Y2NiSi2 (C2/m)

The starting structure is a calculated one from the Alexandria database (agm002186361).

Method
GPAW relaxed the cell in PBEsol, with GPAW's PBE PAW data sets, plane waves to 600 eV, Gaussian smearing of 0.1 eV. That geometry also served for the hybrid HSE06 (VASP). A copy was also relaxed with the machine-learned potential PET-OMat-S.

Computing times, on virtual CPUs of a shared AMD EPYC server
Method | k-points | One run
PBEsol (GPAW) | 8×8×4 | 3.8 min on 8 CPUs
r2SCAN (VASP) | 8×8×4 | not given
OFR2 (VASP) | 8×8×4 | not given
HSE06 (VASP) | 8×8×4 | not given
PET-OMat-S | n/a | under 1 s on 1 CPU
One run is the wall time to compute the 10-atom cell from scratch, at fixed geometry with those k-points, plus any analysis of its bands, orbitals and charges, which differs between methods. HSE06 (VASP) takes its exact exchange from every second k-point along each axis.

The properties listed below are for a state with no moment on Ni. HSE06 tends to make a metal's bands too wide and its moments too large, so a GGA is often nearer to measurement. The density of states is a broadened average over interpolated bands, and can be 20% or more from the value at the Fermi level itself. The k-mesh alone can make changes of about 3% in the density of states, so its trend here is hardly resolved.

Structure
The crystal is monoclinic (C2/m). Its primitive cell in POSCAR format:
Y2NiSi2
1.0
5.0741 -2.0682 0.0066
5.0741 2.0682 0.0066
-4.7238 0 8.7556
Si Ni Y
4 2 4
Direct
0.3476 0.3476 0.4384
0.6524 0.6524 0.5616
0.4912 0.4912 0.1203
0.5088 0.5088 0.8797
0.2755 0.2755 0.6467
0.7245 0.7245 0.3533
0.0054 0.0054 0.3295
0.9946 0.9946 0.6705
0.1895 0.1895 0.1075
0.8105 0.8105 0.8925

Stability
At 0 K, PET-OMat-S finds no imaginary vibration in a supercell of 40 atoms.

Properties
Method | Formation energy (eV/atom) | Volume per atom (Å³) | Bulk modulus (GPa) | Density of states within 0.4 eV of E_F (states/eV per atom)
PBEsol | −0.896 | 18.39 | n/a | 0.66
HSE06 | n/a | n/a | n/a | 0.49
PET-OMat-S | −0.838 | 18.98 | 97 | n/a

It has no band gap in PBEsol, and the states at the Fermi level are mainly Y d and Ni d. It has none in HSE06 either.